Relaxed structures: Fe2CoGa

One point defect at a time was put into Fe2CoGa: Fe vacancy; N interstitial. The perfect cell has 32 atoms. Its lattice was held, and the atoms relaxed.

Fe2CoGa (P4/mmm), spin-polarized, relaxed in r2SCAN:
{"group": "P4/mmm", "cell": {"a": 3.599, "c": 3.713}, "sites": [["Co", "1a", 0, 0, 0], ["Fe", "2e", 0, 0.5, 0.5], ["Ga", "1c", 0.5, 0.5, 0]]}

Fe2CoGa (P4/mmm), spin-polarized, relaxed in r2SCAN+rVV10:
{"group": "P4/mmm", "cell": {"a": 3.585, "c": 3.7}, "sites": [["Co", "1a", 0, 0, 0], ["Fe", "2e", 0, 0.5, 0.5], ["Ga", "1c", 0.5, 0.5, 0]]}

A neutral Fe vacancy in Fe2CoGa (P4/mmm), 32-atom cell, spin-polarized, relaxed in r2SCAN:
{"group": "Fmmm", "cell": {"a": 7.426, "b": 14.397, "c": 14.397}, "sites": [["Co", "16j", 0.25, 0.25, 0.1233], ["Co", "16n", 0.2463, 0, 0.1272], ["Fe", "4a", 0, 0, 0], ["Fe", "8c", 0, 0.25, 0.25], ["Fe", "8h", 0, 0.2482, 0.5], ["Fe", "8i", 0, 0, 0.2504], ["Fe", "16m", 0, 0.1224, 0.3757], ["Fe", "16m", 0, 0.1254, 0.1239], ["Ga", "16k", 0.25, 0.1258, 0.25], ["Ga", "16o", 0.2446, 0.1203, 0.5]]}

A neutral Fe vacancy in Fe2CoGa (P4/mmm), 32-atom cell, spin-polarized, relaxed in PBEsol:
{"group": "Fmmm", "cell": {"a": 7.385, "b": 14.109, "c": 14.109}, "sites": [["Co", "16j", 0.25, 0.25, 0.1232], ["Co", "16n", 0.248, 0, 0.1263], ["Fe", "4a", 0, 0, 0], ["Fe", "8c", 0, 0.25, 0.25], ["Fe", "8h", 0, 0.2478, 0.5], ["Fe", "8i", 0, 0, 0.249], ["Fe", "16m", 0, 0.1218, 0.3757], ["Fe", "16m", 0, 0.1258, 0.1237], ["Ga", "16k", 0.25, 0.1258, 0.25], ["Ga", "16o", 0.2454, 0.1211, 0.5]]}

A neutral N interstitial in Fe2CoGa (P4/mmm), 32-atom cell, spin-polarized, relaxed in r2SCAN:
{"group": "I4/mmm", "cell": {"a": 10.18, "c": 7.426}, "sites": [["Co", "4d", 0, 0.5, 0.25], ["Co", "4e", 0, 0, 0.2405], ["Co", "8f", 0.25, 0.25, 0.25], ["Fe", "8h", 0.1253, 0.1253, 0], ["Fe", "8h", 0.1323, 0.1323, 0.5], ["Fe", "16l", 0.1246, 0.3749, 0], ["Ga", "16n", 0, 0.252, 0.2488], ["N", "2b", 0, 0, 0.5]]}

A neutral N interstitial in Fe2CoGa (P4/mmm), 32-atom cell, spin-polarized, relaxed in PBEsol:
{"group": "I4/mmm", "cell": {"a": 9.977, "c": 7.385}, "sites": [["Co", "4d", 0, 0.5, 0.25], ["Co", "4e", 0, 0, 0.2487], ["Co", "8f", 0.25, 0.25, 0.25], ["Fe", "8h", 0.1253, 0.1253, 0], ["Fe", "8h", 0.1317, 0.1317, 0.5], ["Fe", "16l", 0.1248, 0.3752, 0], ["Ga", "16n", 0, 0.2511, 0.2486], ["N", "2b", 0, 0, 0.5]]}

A neutral N interstitial in Fe2CoGa (P4/mmm), 32-atom cell, spin-polarized, relaxed in r2SCAN+rVV10:
{"group": "I4/mmm", "cell": {"a": 10.14, "c": 7.4}, "sites": [["Co", "4d", 0, 0.5, 0.25], ["Co", "4e", 0, 0, 0.2409], ["Co", "8f", 0.25, 0.25, 0.25], ["Fe", "8h", 0.1254, 0.1254, 0], ["Fe", "8h", 0.1323, 0.1323, 0.5], ["Fe", "16l", 0.1245, 0.375, 0], ["Ga", "16n", 0, 0.2519, 0.2489], ["N", "2b", 0, 0, 0.5]]}
